Relaxed structures: AlB5N4P2

In AlB5N4P2, every Al atom was replaced by Ga or In. Each began in the structure of AlB5N4P2, and the atoms and the lattice relaxed within its symmetry.

AlB5N4P2 (Amm2), unstable to distortion according to a learned potential, relaxed in r2SCAN+D3(BJ) (VASP):
{"group": "Amm2", "cell": {"a": 5.9, "b": 2.781, "c": 17.367}, "sites": [["Al", "2b", 0.5, 0, 0.2533], ["B", "2a", 0, 0, 0.0743], ["B", "2a", 0, 0, 0.4575], ["B", "2a", 0, 0, 0.6994], ["B", "2b", 0.5, 0, 0.6154], ["B", "2b", 0.5, 0, 0.947], ["N", "2a", 0, 0, 0.2328], ["N", "2a", 0, 0, 0.6089], ["N", "2a", 0, 0, 0.9817], ["N", "2b", 0.5, 0, 0.6943], ["P", "2b", 0.5, 0, 0.0501], ["P", "2b", 0.5, 0, 0.3852]]}

AlB5N4P2 (Amm2), unstable to distortion according to a learned potential, relaxed in rev-vdW-DF2 (VASP):
{"group": "Amm2", "cell": {"a": 5.846, "b": 2.796, "c": 17.439}, "sites": [["Al", "2b", 0.5, 0, 0.7461], ["B", "2a", 0, 0, 0.3013], ["B", "2a", 0, 0, 0.5441], ["B", "2a", 0, 0, 0.9266], ["B", "2b", 0.5, 0, 0.0522], ["B", "2b", 0.5, 0, 0.3843], ["N", "2a", 0, 0, 0.0183], ["N", "2a", 0, 0, 0.3911], ["N", "2a", 0, 0, 0.7674], ["N", "2b", 0.5, 0, 0.3054], ["P", "2b", 0.5, 0, 0.6141], ["P", "2b", 0.5, 0, 0.9492]]}

GaB5N4P2 (Amm2), unstable to distortion according to a learned potential, relaxed in r2SCAN+D3(BJ) (VASP):
{"group": "Amm2", "cell": {"a": 6.036, "b": 2.787, "c": 17.311}, "sites": [["B", "2a", 0, 0, 0.0746], ["B", "2a", 0, 0, 0.4573], ["B", "2a", 0, 0, 0.7004], ["B", "2b", 0.5, 0, 0.6141], ["B", "2b", 0.5, 0, 0.9461], ["Ga", "2b", 0.5, 0, 0.2566], ["N", "2a", 0, 0, 0.2331], ["N", "2a", 0, 0, 0.609], ["N", "2a", 0, 0, 0.9814], ["N", "2b", 0.5, 0, 0.6929], ["P", "2b", 0.5, 0, 0.0494], ["P", "2b", 0.5, 0, 0.3852]]}

GaB5N4P2 (Amm2), unstable to distortion according to a learned potential, relaxed in rev-vdW-DF2 (VASP):
{"group": "Amm2", "cell": {"a": 5.989, "b": 2.802, "c": 17.403}, "sites": [["B", "2a", 0, 0, 0.3012], ["B", "2a", 0, 0, 0.5442], ["B", "2a", 0, 0, 0.9267], ["B", "2b", 0.5, 0, 0.0527], ["B", "2b", 0.5, 0, 0.385], ["Ga", "2b", 0.5, 0, 0.7426], ["N", "2a", 0, 0, 0.0185], ["N", "2a", 0, 0, 0.3915], ["N", "2a", 0, 0, 0.768], ["N", "2b", 0.5, 0, 0.3063], ["P", "2b", 0.5, 0, 0.6137], ["P", "2b", 0.5, 0, 0.9496]]}

InB5N4P2 (Amm2), unstable to distortion according to a learned potential, relaxed in r2SCAN+D3(BJ) (VASP):
{"group": "Amm2", "cell": {"a": 5.9, "b": 2.804, "c": 18.337}, "sites": [["B", "2a", 0, 0, 0.0763], ["B", "2a", 0, 0, 0.4664], ["B", "2a", 0, 0, 0.694], ["B", "2b", 0.5, 0, 0.609], ["B", "2b", 0.5, 0, 0.9494], ["In", "2b", 0.5, 0, 0.2592], ["N", "2a", 0, 0, 0.2265], ["N", "2a", 0, 0, 0.6092], ["N", "2a", 0, 0, 0.989], ["N", "2b", 0.5, 0, 0.682], ["P", "2b", 0.5, 0, 0.047], ["P", "2b", 0.5, 0, 0.3919]]}

InB5N4P2 (Amm2), unstable to distortion according to a learned potential, relaxed in rev-vdW-DF2 (VASP):
{"group": "Amm2", "cell": {"a": 5.832, "b": 2.814, "c": 18.499}, "sites": [["B", "2a", 0, 0, 0.0749], ["B", "2a", 0, 0, 0.465], ["B", "2a", 0, 0, 0.6921], ["B", "2b", 0.5, 0, 0.6101], ["B", "2b", 0.5, 0, 0.951], ["In", "2b", 0.5, 0, 0.2603], ["N", "2a", 0, 0, 0.225], ["N", "2a", 0, 0, 0.6084], ["N", "2a", 0, 0, 0.9889], ["N", "2b", 0.5, 0, 0.6827], ["P", "2b", 0.5, 0, 0.0482], ["P", "2b", 0.5, 0, 0.3934]]}
